Relaxed structures: Pt3PdSe8

Sheets with different numbers of (0001) layers were taken from layered Pt3PdSe8, stacked as in the bulk. Each sheet stands free in vacuum, and its atoms and in-plane lattice relaxed.

Pt3PdSe8 (R-3m), relaxed in rVV10 (our DFT code):
{"group": "R-3m", "cell": {"a": 7.545, "c": 16.947}, "sites": [["Pd", "3a", 0, 0, 0], ["Pt", "9e", 0, 0.5, 0], ["Se", "6c", 0, 0, 0.2539], ["Se", "18h", 0.0019, 0.501, 0.2535]]}

Pt3PdSe8 (R-3m), relaxed in r2SCAN+D3(BJ)-ATM (our DFT code):
{"group": "R-3m", "cell": {"a": 7.384, "c": 17.304}, "sites": [["Pd", "3a", 0, 0, 0], ["Pt", "9e", 0, 0.5, 0], ["Se", "6c", 0, 0, 0.257], ["Se", "18h", 0.0011, 0.5005, 0.2569]]}

Pt3PdSe8 (R-3m), relaxed in rev-vdW-DF2 (CP2K):
{"group": "R-3m", "cell": {"a": 7.469, "c": 17.039}, "sites": [["Pd", "3a", 0, 0, 0], ["Pt", "9e", 0, 0.5, 0], ["Se", "6c", 0, 0, 0.2548], ["Se", "18h", 0.0018, 0.5009, 0.2544]]}

A sheet of Pt3PdSe8 (R-3m), 1 layer, relaxed in r2SCAN+D3(BJ) (our DFT code):
12
Lattice="7.3646 0 0 -3.6823 6.378 0 0 0 15.7049" pbc="T T F"
Se 1.845 1.065 6.525
Se 5.519 1.065 6.525
Se 3.682 4.247 6.525
Se 0 4.252 6.524
Pd 0 0 7.852
Pt 3.682 0 7.852
Pt -1.841 3.189 7.852
Pt 1.841 3.189 7.852
Se 0 2.131 9.18
Se 3.682 2.126 9.181
Se -1.837 5.312 9.18
Se 1.837 5.312 9.18

A sheet of Pt3PdSe8 (R-3m), 1 layer, relaxed in rVV10 (our DFT code):
12
Lattice="7.515 0 0 -3.7575 6.5082 0 0 0 15.7049" pbc="T T F"
Se 1.883 1.087 6.5
Se 5.632 1.087 6.5
Se 0 4.339 6.499
Se 3.758 4.333 6.5
Pd 0 0 7.852
Pt 3.758 0 7.852
Pt -1.879 3.254 7.852
Pt 1.879 3.254 7.852
Se 0 2.175 9.205
Se 3.758 2.169 9.206
Se -1.874 5.421 9.205
Se 1.874 5.421 9.205

A sheet of Pt3PdSe8 (R-3m), 1 layer, relaxed in r2SCAN+D3(BJ)-ATM (our DFT code):
12
Lattice="7.3682 0 0 -3.6841 6.3811 0 0 0 15.7049" pbc="T T F"
Se 1.846 1.066 6.527
Se 5.522 1.066 6.527
Se 3.684 4.249 6.527
Se 0 4.254 6.526
Pd 0 0 7.852
Pt 3.684 0 7.852
Pt -1.842 3.191 7.852
Pt 1.842 3.191 7.852
Se 0 2.132 9.178
Se 3.684 2.127 9.179
Se -1.838 5.315 9.178
Se 1.838 5.315 9.178

A sheet of Pt3PdSe8 (R-3m), 1 layer, relaxed in rev-vdW-DF2 (CP2K):
12
Lattice="7.4431 0 0 -3.7215 6.4459 0 0 0 15.7049" pbc="T T F"
Se 1.865 1.077 6.508
Se 5.578 1.077 6.508
Se 0 4.297 6.507
Se 3.722 4.292 6.508
Pd 0 0 7.852
Pt 3.722 0 7.852
Pt -1.861 3.223 7.852
Pt 1.861 3.223 7.852
Se 3.722 2.149 9.198
Se 0 2.154 9.197
Se -1.856 5.369 9.197
Se 1.856 5.369 9.197

A sheet of Pt3PdSe8 (R-3m), 2 layers, relaxed in r2SCAN+D3(BJ) (our DFT code):
24
Lattice="7.3686 0.0003 0 -3.684 6.3816 0 0 0 21.354" pbc="T T F"
Se 1.848 1.066 6.481
Se 5.522 1.067 6.481
Se 3.685 4.248 6.481
Se 0.001 4.254 6.481
Pd 0.001 0 7.809
Pt 3.685 0 7.81
Pt -1.841 3.191 7.81
Pt 1.843 3.191 7.81
Se 0.001 2.132 9.133
Se 3.685 2.127 9.133
Se -1.837 5.315 9.133
Se 1.839 5.315 9.133
Se 7.367 0.001 12.221
Se -1.839 3.194 12.221
Se 1.837 3.194 12.221
Se -0.001 6.378 12.221
Pt -0.001 2.128 13.544
Pd 3.683 2.128 13.545
Pt -1.843 5.319 13.544
Pt 1.841 5.319 13.544
Se 1.836 1.061 14.873
Se 5.53 1.062 14.873
Se -0.001 4.255 14.873
Se 3.683 4.261 14.873

A sheet of Pt3PdSe8 (R-3m), 2 layers, relaxed in rVV10 (our DFT code):
24
Lattice="7.5252 0 0 -3.7625 6.517 0 0 0 21.354" pbc="T T F"
Se 1.888 1.09 6.46
Se 5.638 1.09 6.46
Se 0 4.345 6.459
Se 3.763 4.337 6.46
Pd 0 0 7.813
Pt 3.763 -0.001 7.815
Pt -1.881 3.259 7.815
Pt 1.881 3.259 7.815
Se 0 2.178 9.165
Se 3.763 2.172 9.165
Se -1.876 5.428 9.165
Se 1.877 5.428 9.165
Se 7.524 0.001 12.189
Se -1.877 3.262 12.189
Se 1.875 3.262 12.189
Se -0.001 6.512 12.189
Pt -0.001 2.173 13.539
Pd 3.761 2.173 13.541
Pt -1.882 5.431 13.539
Pt 1.88 5.431 13.539
Se 1.874 1.083 14.894
Se 5.649 1.083 14.894
Se -0.001 4.345 14.895
Se 3.762 4.352 14.894

A sheet of Pt3PdSe8 (R-3m), 2 layers, relaxed in r2SCAN+D3(BJ)-ATM (our DFT code):
24
Lattice="7.3748 0.0006 0 -3.6869 6.3871 0 0 0 21.354" pbc="T T F"
Se 1.85 1.067 6.454
Se 5.526 1.068 6.455
Se 0.001 4.258 6.455
Se 3.688 4.252 6.454
Pd 0.001 0 7.78
Pt 3.688 0 7.782
Pt -1.843 3.193 7.782
Pt 1.844 3.194 7.782
Se 0.001 2.134 9.104
Se 3.688 2.129 9.104
Se -1.838 5.32 9.104
Se 1.841 5.32 9.104
Se -1.841 3.197 12.25
Se 1.838 3.197 12.25
Se -0.001 6.383 12.25
Se 7.373 0.001 12.25
Pt -0.001 2.13 13.572
Pd 3.686 2.13 13.574
Pt -1.845 5.323 13.572
Pt 1.842 5.324 13.572
Se 1.837 1.062 14.9
Se 5.535 1.063 14.899
Se -0.001 4.259 14.899
Se 3.686 4.265 14.9

A sheet of Pt3PdSe8 (R-3m), 2 layers, relaxed in rev-vdW-DF2 (CP2K):
24
Lattice="7.4522 0.0002 0 -3.7259 6.4539 0 0 0 21.354" pbc="T T F"
Se 1.869 1.079 6.461
Se 5.583 1.08 6.461
Se 0 4.303 6.461
Se 3.726 4.296 6.461
Pd 0 0 7.807
Pt 3.726 0 7.808
Pt -1.863 3.227 7.808
Pt 1.862 3.228 7.808
Se 3.726 2.152 9.149
Se 0 2.157 9.15
Se -1.858 5.376 9.15
Se 1.858 5.376 9.15
Se 0 0 12.205
Se -1.858 3.23 12.204
Se 1.858 3.23 12.204
Se 0 6.448 12.204
Pt 0 2.152 13.546
Pd 3.726 2.152 13.547
Pt -1.863 5.378 13.546
Pt 1.862 5.378 13.546
Se 1.857 1.073 14.893
Se 5.595 1.073 14.893
Se 0 4.303 14.893
Se 3.726 4.31 14.893
